Relaxed structures: HfMoN2

One point defect at a time was put into HfMoN2: Mo-on-N antisite (next to 2 Hf and 3 Mo); Mo interstitial; Hf interstitial. The perfect cell has 32 atoms. Its lattice was held, and the atoms relaxed.

HfMoN2 (P-6m2), relaxed in PBEsol:
{"group": "P-6m2", "cell": {"a": 3.61, "c": 4.384}, "sites": [["Hf", "1a", 0, 0, 0], ["Mo", "1d", "1/3", "2/3", 0.5], ["N", "1b", 0, 0, 0.5], ["N", "1c", "1/3", "2/3", 0]]}

A neutral Mo-on-N antisite (next to 2 Hf and 3 Mo) in HfMoN2 (P-6m2), 32-atom cell, relaxed in PBEsol:
32
Lattice="7.2197 0 0 -3.6098 6.2524 0 0 0 8.7674" pbc="T T T"
Mo -0.73 2.505 1.442
Mo 1.747 1.075 1.822
Mo 3.735 4.096 1.947
N 3.423 2.109 1.977
N 1.991 5.102 2.03
N -1.92 5.359 1.977
Mo 5.027 0.841 2.127
Mo -0.02 4.605 2.127
N 1.686 1.11 4.048
Hf -0.09 2.136 4.023
N 5.355 0.981 4.191
Hf 3.55 2.055 4.18
N 3.71 4.11 4.164
N 0.023 4.25 4.191
Hf 1.907 5.151 4.222
Hf -1.81 5.276 4.18
N -0.08 2.13 6.071
Mo 1.98 0.941 6.218
Mo 5.392 0.912 6.329
Mo 0.101 4.252 6.329
N 3.73 2.119 6.358
Mo 3.588 4.181 6.401
N -1.775 5.089 6.358
N 1.856 5.18 6.413
Hf 0.278 1.924 8.037
N 2.021 0.917 8.45
Hf 3.756 2.075 8.542
Hf -1.724 5.088 8.542
N 5.613 1.069 8.596
N 0.076 3.983 8.596
N 3.57 4.191 8.555
Hf 1.79 5.219 8.603

A neutral Mo-on-N antisite (next to 2 Hf and 3 Mo) in HfMoN2 (P-6m2), 32-atom cell, relaxed in r2SCAN:
32
Lattice="7.2408 0 0 -3.6204 6.2707 0 0 0 8.8767" pbc="T T T"
Mo -0.45 2.35 1.472
Mo 1.757 1.076 1.868
N 3.458 2.144 1.988
Mo 3.677 4.147 2.021
N -1.939 5.339 1.988
Mo 5.082 0.886 2.136
Mo -0.037 4.562 2.136
N 1.935 5.153 2.055
N 1.696 1.111 4.093
Hf -0.096 2.146 4.102
N 5.351 1.01 4.242
N 3.679 4.147 4.224
N -0.01 4.267 4.242
Hf 3.551 2.079 4.253
Hf 1.868 5.192 4.285
Hf -1.835 5.29 4.253
N -0.164 2.185 6.139
Mo 2.046 0.909 6.265
Mo 5.396 0.91 6.42
N 3.775 2.166 6.44
Mo 0.1 4.278 6.42
N -1.799 5.054 6.44
Mo 3.533 4.231 6.47
N 1.825 5.217 6.504
Hf 0.33 1.899 8.053
N 2.068 0.896 8.542
Hf 3.76 2.063 8.631
Hf -1.717 5.118 8.631
N 5.642 1.11 8.711
N 0.049 3.964 8.711
N 3.601 4.191 8.673
Hf 1.793 5.235 8.715

A neutral Mo interstitial in HfMoN2 (P-6m2), 32-atom cell, relaxed in PBEsol:
33
Lattice="7.2197 0 0 -3.6098 6.2524 0 0 0 8.7674" pbc="T T T"
Mo 0.789 0.616 1.446
N -0.391 2.318 1.766
Mo 0.071 4.247 1.85
Mo 5.415 0.896 1.94
N -1.805 5.004 1.94
N 1.805 5.123 1.94
Mo 3.539 4.247 2.03
N 4.001 2.318 2.114
Mo 2.821 0.616 2.433
Hf 0.193 2.014 3.918
N 5.581 1.106 4.135
N -0.072 4.034 4.066
N 3.511 4.293 4.178
Hf -1.808 5.167 4.241
Hf 1.682 5.275 4.15
N 2.079 1.055 4.295
Hf 3.8 2.229 4.342
N 0.002 2.096 6.127
Mo 5.415 1.094 6.324
Mo 1.805 1.159 6.324
Mo 0.059 4.167 6.259
N -1.805 5.28 6.324
N 1.805 5.29 6.324
Mo 3.551 4.167 6.388
N 3.608 2.096 6.52
Hf -0.19 2.229 8.305
N 1.531 1.055 8.352
Hf -1.802 5.167 8.406
N 5.248 1.106 8.512
N 0.098 4.293 8.469
Hf 1.928 5.275 8.497
N 3.682 4.034 8.581
Hf 3.416 2.014 8.729

A neutral Mo interstitial in HfMoN2 (P-6m2), 32-atom cell, relaxed in r2SCAN:
33
Lattice="7.2408 0 0 -3.6204 6.2707 0 0 0 8.8767" pbc="T T T"
Hf 3.459 2.014 0.005
Mo 0.808 0.621 1.451
N -0.407 2.323 1.756
Mo 0.054 4.263 1.871
Mo 5.431 0.847 1.964
N -1.81 5.025 1.964
N 1.81 5.075 1.964
Mo 3.566 4.263 2.057
N 4.028 2.323 2.172
Mo 2.812 0.621 2.477
Hf 0.162 2.014 3.923
N -0.082 4.036 4.104
N 5.597 1.059 4.185
N 3.544 4.317 4.228
Hf 1.693 5.258 4.242
Hf -1.801 5.202 4.325
N 2.065 1.12 4.353
Hf 3.827 2.245 4.415
N 0.006 2.083 6.175
Mo 0.018 4.133 6.337
Mo 1.81 1.231 6.402
Mo 5.431 1.164 6.402
N 1.81 5.328 6.402
N -1.81 5.36 6.402
Mo 3.602 4.133 6.468
N 3.615 2.083 6.63
Hf -0.207 2.245 8.389
N 1.555 1.12 8.451
Hf -1.819 5.202 8.48
N 5.264 1.059 8.619
N 0.076 4.317 8.577
Hf 1.927 5.258 8.563
N 3.702 4.036 8.7

A neutral Hf interstitial in HfMoN2 (P-6m2), 32-atom cell, relaxed in PBEsol:
33
Lattice="7.2197 0 0 -3.6098 6.2524 0 0 0 8.7674" pbc="T T T"
Mo 5.301 0.917 1.662
Hf 2.521 0.956 1.726
Mo 3.353 4.152 1.68
Mo -0.005 4.213 1.924
N 1.685 5.194 1.934
N 4.035 2.372 1.964
N -1.89 5.026 1.998
N -0.321 2.186 2.078
Mo 0.329 0.242 2.472
N 1.898 1.072 3.906
N 0.09 4.257 4.143
N 3.658 4.257 4.149
Hf 1.864 5.336 4.139
N 5.524 1.187 4.204
Hf 3.708 2.195 4.159
Hf 0.121 2.217 4.276
Hf -1.709 5.222 4.294
N 3.733 2.112 6.229
Mo 1.884 1.08 6.285
Mo 5.635 1.072 6.344
Mo 3.484 4.319 6.311
N 1.67 5.307 6.295
Mo 0.031 4.066 6.424
N -1.759 5.201 6.384
N 0.15 2.062 6.459
Hf 3.794 2.206 8.263
N 2.123 1.024 8.418
N 5.537 1.028 8.447
N 3.463 4.258 8.422
Hf -1.905 5.208 8.501
Hf 1.602 5.181 8.46
N -0.228 3.994 8.578
Hf 0.186 1.962 8.692
